Relaxed structures: CsAlSiO4

The Al and Si atoms of CsAlSiO4 were arranged in different patterns on the sites that they share. All patterns used one cell of 28 atoms with 8 of these sites, and the atoms and the lattice relaxed.

CsAlSiO4 (Pna21), relaxed in PBEsol (Quantum ESPRESSO):
{"group": "Pna2_1", "cell": {"a": 8.987, "b": 9.376, "c": 5.407}, "sites": [["Al", "4a", 0.1833, 0.916, 0.4998], ["Cs", "4a", 0.0011, 0.2969, 0.4865], ["O", "4a", 0.0098, 0.0899, 0.0007], ["O", "4a", 0.2474, 0.7439, 0.5607], ["O", "4a", 0.2483, 0.5308, 0.2316], ["O", "4a", 0.2486, 0.4759, 0.7135], ["Si", "4a", 0.1898, 0.0851, 0.0002]]}

CsAlSiO4 (C2), relaxed in PBEsol (Quantum ESPRESSO):
{"group": "C2", "cell": {"a": 12.84, "b": 5.396, "c": 9.02, "beta": 133.15}, "sites": [["Al", "4c", 0.1677, 0.249, 0.2326], ["Cs", "4c", 0.0474, 0.7638, 0.8054], ["O", "2a", 0, 0.1866, 0], ["O", "2b", 0, 0.1847, 0.5], ["O", "4c", 0.1587, 0.2488, 0.4172], ["O", "4c", 0.2094, 0.5209, 0.7091], ["O", "4c", 0.2327, 0.5376, 0.2324], ["Si", "4c", 0.1621, 0.2513, 0.599]]}
